Crystal record: Co2PdNi9 (P4/mmm)

The starting structure is a calculated one from the Alexandria database (agm005864723).

We optimised the atoms and lattice with plane-wave PBEsol in Quantum ESPRESSO, keeping the symmetry. We then ran SCAN+rVV10 (VASP) on the result. For comparison we relaxed it with the machine-learned potential SevenNet-0 and r2SCAN (VASP).

Computing times, on virtual CPUs of a shared Intel Xeon server
Method | k-points | One run
PBEsol (Quantum ESPRESSO) | 10×10×3 | 4.8 min on 16 CPUs
r2SCAN (VASP) | 10×10×3 | not given
SCAN+rVV10 (VASP) | 10×10×3 | not given
SevenNet-0 | n/a | under 1 s on 1 CPU
PBEsol+DMFT (w2dynamics) | 10×10×4 | not given
One run is the wall time to compute the 12-atom cell from scratch, at fixed geometry with those k-points, plus any analysis of its bands, orbitals and charges, which differs between methods. DMFT's k-points and times are for primitive cells, which can have fewer atoms, and one run covers its bands and all the iterations of its loop.

SCAN+rVV10 is the meta-GGA SCAN with nonlocal correlation for dispersion forces. The density of states is a broadened average over interpolated bands, and can be 20% or more from the value at the Fermi level itself. The spins were started parallel, and another order may lie lower.

Property | Method and value
Formation energy (eV/atom) | PBEsol gives 0.013, SevenNet-0 gives 0.056, r2SCAN gives 0.010
Spin moment per atom (μB) | PBEsol gives 0.83, r2SCAN gives 0.89, SCAN+rVV10 gives 0.89
Volume per atom (Å³) | PBEsol gives 10.79, SevenNet-0 gives 11.24, r2SCAN gives 11.00
Bulk modulus (GPa) | SevenNet-0 gives 217
Density of states within 0.4 eV of E_F (states/eV per atom) | PBEsol gives 1.32, r2SCAN gives 1.11, SCAN+rVV10 gives 1.00

It has no band gap in PBEsol, and the states at the Fermi level are mainly Ni d and Co d. Dynamical mean-field theory (PBEsol+DMFT in w2dynamics; U = 7.3 eV and J = 0.88 eV on Co d; U = 8.5 eV and J = 0.93 eV on Ni d; U = 5.1 eV and J = 0.7 eV on Pd d) describes the paramagnet at 600 K. Such results depend on U and J. The paramagnet is a metal whose quasiparticles are damped, so its mass enhancement is rough. It has a mass enhancement of 2.8 and unscreened d moments of up to 1.4 μB.

At 0 K, SevenNet-0 finds no imaginary vibration in a supercell of 48 atoms.

Tetragonal, P4/mmm (No. 123), with a = 3.513 Å, c = 10.491 Å
Co 2g (0, 0, 0.3353)
Ni 1c (1/2, 1/2, 0), 2e (0, 1/2, 1/2), 2h (1/2, 1/2, 0.3381), 4i (0, 1/2, 0.1769)
Pd 1a (0, 0, 0)